Relaxed structures: V2CrTa3C6

Biaxial strain was applied to V2CrTa3C6 in the (100) plane. Positive strain is tensile. Indices refer to the conventional cell of the ordered crystal (C2/m). The atoms and the rest of the lattice relaxed, so that the only stress is the imposed one.

V2CrTa3C6 (C2/m), +0.8% biaxial strain in the (100) plane, spin-polarized, relaxed in PBEsol (VASP):
{"group": "C2/m", "cell": {"a": 9.881, "b": 3.086, "c": 8.639, "beta": 114.76}, "sites": [["C", "4i", 0.006, 0.5, 0.2477], ["C", "4i", 0.1586, 0, 0.0838], ["C", "4i", 0.1725, 0, 0.5826], ["Cr", "2b", 0, 0.5, 0], ["Ta", "2d", 0, 0.5, 0.5], ["Ta", "4i", 0.1667, 0, 0.8338], ["V", "4i", 0.1681, 0, 0.3358]]}

V2CrTa3C6 (C2/m), +1.6% biaxial strain in the (100) plane, spin-polarized, relaxed in PBEsol (VASP):
{"group": "C2/m", "cell": {"a": 9.859, "b": 3.111, "c": 8.708, "beta": 115.04}, "sites": [["C", "4i", 0.0058, 0.5, 0.2481], ["C", "4i", 0.1586, 0, 0.0833], ["C", "4i", 0.1725, 0, 0.5829], ["Cr", "2b", 0, 0.5, 0], ["Ta", "2d", 0, 0.5, 0.5], ["Ta", "4i", 0.1669, 0, 0.8337], ["V", "4i", 0.1682, 0, 0.3366]]}

V2CrTa3C6 (C2/m), +2.4% biaxial strain in the (100) plane, spin-polarized, relaxed in PBEsol (VASP):
{"group": "C2/m", "cell": {"a": 9.838, "b": 3.135, "c": 8.776, "beta": 115.3}, "sites": [["C", "4i", 0.0057, 0.5, 0.2486], ["C", "4i", 0.1586, 0, 0.0828], ["C", "4i", 0.1724, 0, 0.5831], ["Cr", "2b", 0, 0.5, 0], ["Ta", "2d", 0, 0.5, 0.5], ["Ta", "4i", 0.1671, 0, 0.8335], ["V", "4i", 0.1683, 0, 0.3374]]}

V2CrTa3C6 (C2/m), +2.4% biaxial strain in the (100) plane, other dimensions held, spin-polarized, relaxed in PBEsol (VASP):
{"group": "C2/m", "cell": {"a": 9.946, "b": 3.135, "c": 8.776, "beta": 115.01}, "sites": [["C", "4i", 0.0055, 0.5, 0.2485], ["C", "4i", 0.1594, 0, 0.0833], ["C", "4i", 0.1719, 0, 0.5829], ["Cr", "2b", 0, 0.5, 0], ["Ta", "2d", 0, 0.5, 0.5], ["Ta", "4i", 0.1667, 0, 0.8335], ["V", "4i", 0.1686, 0, 0.3376]]}
